Relaxed structures: Ag3AsSe3

In Ag3AsSe3, every Ag atom was replaced by Na, Cu or Au. Each began in the structure of Ag3AsSe3, and the atoms and the lattice relaxed within its symmetry.

Ag3AsSe3 (R3c), unstable to distortion according to a learned potential, relaxed in SCAN (VASP):
{"group": "R3c", "cell": {"a": 11.371, "c": 8.851}, "sites": [["Ag", "18b", 0.0694, 0.3623, 0.9499], ["As", "6a", 0, 0, 0.491], ["Se", "18b", 0.0958, 0.215, 0.6252]]}

Na3AsSe3 (R3c), relaxed in PBEsol (GPAW):
{"group": "R3c", "cell": {"a": 11.926, "c": 8.311}, "sites": [["As", "6a", 0, 0, 0.4968], ["Na", "18b", 0.1244, 0.399, 0.95], ["Se", "18b", 0.045, 0.2016, 0.6231]]}

Cu3AsSe3 (R3c), relaxed in PBEsol (GPAW):
{"group": "R3c", "cell": {"a": 10.84, "c": 7.695}, "sites": [["As", "6a", 0, 0, 0.0013], ["Cu", "18b", 0.019, 0.3022, 0.9089], ["Se", "18b", 0.105, 0.5475, 0.8294]]}

Au3AsSe3 (R3c), relaxed in PBEsol (GPAW):
{"group": "R3c", "cell": {"a": 10.771, "c": 9.284}, "sites": [["As", "6a", 0, 0, 0.4691], ["Au", "18b", 0.123, 0.3999, 0.9596], ["Se", "18b", 0.0969, 0.2216, 0.6227]]}

Au3AsSe3 (R3c), relaxed in SCAN (VASP):
{"group": "R3c", "cell": {"a": 11.251, "c": 9.113}, "sites": [["As", "6a", 0, 0, 0.4827], ["Au", "18b", 0.1168, 0.3813, 0.951], ["Se", "18b", 0.1031, 0.2152, 0.1269]]}

Na3AsSe3 (R3c), held on the lattice of Ag3AsSe3, relaxed in r2SCAN (VASP):
{"group": "R3c", "cell": {"a": 11.372, "c": 8.966}, "sites": [["As", "6a", 0, 0, 0.0008], ["Na", "18b", 0.1282, 0.4089, 0.9553], ["Se", "18b", 0.0487, 0.2091, 0.6165]]}

Na3AsSe3 (R3c), held on the lattice of Ag3AsSe3, relaxed in PBEsol (GPAW):
{"group": "R3c", "cell": {"a": 11.341, "c": 8.389}, "sites": [["As", "6a", 0, 0, 0.4951], ["Na", "18b", 0.1223, 0.3982, 0.949], ["Se", "18b", 0.0469, 0.208, 0.6247]]}
